Monoclinic W3MoS2O6 from first principles

This crystal was derived from W3MoS8 (Imm2; itself made from WS2 by substitution) by replacing 75% of the S by O in an ordered pattern.

Method
Structure relaxed by PBE+D3(BJ) in a DFT program. Also run on that structure: the hybrid HSE03.

Computing times, on virtual CPUs of a shared Intel Xeon (Granite Rapids) server
Method | k-points | One run
PBE+D3(BJ) | 7×7×7 | 3.3 min on 2 CPUs
r2SCAN | 7×7×7 | 3.5 min on 2 CPUs
HSE03 | 4×4×4 | 2.6 min on 6 CPUs
One run is the wall time to compute the 12-atom cell from scratch, at fixed geometry with those k-points, plus any analysis of its bands, orbitals and charges, which differs between methods.

The HSE03 k-mesh misses a band edge, which was reached by a step of 0.21 eV along the PBE+D3(BJ) bands. Spin-orbit coupling is left out of the properties listed below, though the crystal holds W. The formation energy's elemental references include the S8 molecule.

Structure
{"space_group": "Cm (No. 8)", "abc_angstrom": [22.557, 2.909, 4.991], "angles": [90, 102.24, 90], "sites": [["O", "2a", 0.1924, 0, 0.8567], ["O", "2a", 0.4431, 0, 0.7788], ["S", "2a", 0.3225, 0, 0.9884], ["S", "2a", 0.5724, 0, 0.9], ["O", "2a", 0.6903, 0, 0.3691], ["O", "2a", 0.941, 0, 0.2715], ["O", "2a", 0.801, 0, 0.4661], ["O", "2a", 0.0512, 0, 0.3842], ["Mo", "2a", 0.4969, 0, 0.1682], ["W", "2a", 0.9964, 0, 0.6546], ["W", "2a", 0.7464, 0, 0.0857], ["W", "2a", 0.2464, 0, 0.5767]]}

Properties
Band gap (eV): PBE+D3(BJ) gives 0.84, HSE03 gives 1.25
Formation energy (eV/atom): PBE+D3(BJ) gives −1.623
Volume per atom (Å³): PBE+D3(BJ) gives 13.33

In PBE+D3(BJ) the gap is indirect; the valence edge is mainly W d and O p; the conduction edge is mainly Mo d and W d.

Stability
At 0 K, the machine-learned potential PET-MAD-S 1.6+D3(BJ) finds no imaginary vibration in a supercell of 48 atoms.